Crystal record: Ta8SeS3 (I4mm)

This crystal was modelled from Ta2Se (P4/nmm) by replacing 75% of the Se by S in an ordered pattern.

Structure relaxed by r2SCAN+D3(BJ) in the program VASP. Relaxed separately: rev-vdW-DF2 (VASP).

Computing times, on virtual CPUs of a shared AMD EPYC server
Method | k-points | One run
r2SCAN+D3(BJ) (VASP) | 7×7×7 | not given
r2SCAN+D3(BJ) (GPAW) | 7×7×7 | 24 min on 8 CPUs
rev-vdW-DF2 (VASP) | 7×7×7 | not given
mBEEF (VASP) | 7×7×7 | not given
One run is the wall time to compute the 12-atom cell from scratch, at fixed geometry with those k-points, plus any analysis of its bands, orbitals and charges, which differs between methods.

The formation energy's elemental references include the S8 molecule. The density of states is a broadened average over interpolated bands, and can be 20% or more from the value at the Fermi level itself.

The crystal is tetragonal (I4mm). Its primitive cell in POSCAR format:
Ta8SeS3
1.0
-3.3214 3.3214 0
-3.3214 -3.3214 0
3.3214 0 9.4299
S Se Ta
3 1 8
Direct
0.9325 0.9325 0.365
0.4325 0.4325 0.365
0.5686 0.0686 0.6373
0.0562 0.5562 0.6124
0.7917 0.7917 0.0834
0.2917 0.2917 0.0834
0.7103 0.2103 0.9206
0.2097 0.7097 0.9193
0.1211 0.1211 0.7422
0.6211 0.6211 0.7422
0.3823 0.8823 0.2647
0.8822 0.3822 0.2644

Formation energy (eV/atom): r2SCAN+D3(BJ) gives −0.669, rev-vdW-DF2 gives −0.609
Volume per atom (Å³): r2SCAN+D3(BJ) gives 17.34, rev-vdW-DF2 gives 17.51
Density of states within 0.4 eV of E_F (states/eV per atom): r2SCAN+D3(BJ) gives 0.49, rev-vdW-DF2 gives 0.55

It has no band gap in r2SCAN+D3(BJ), and the states at the Fermi level are mainly Ta d.

Its r2SCAN+D3(BJ) energy of mixing from Ta2Se and Ta2S in the P4/nmm structure is +5 meV/atom.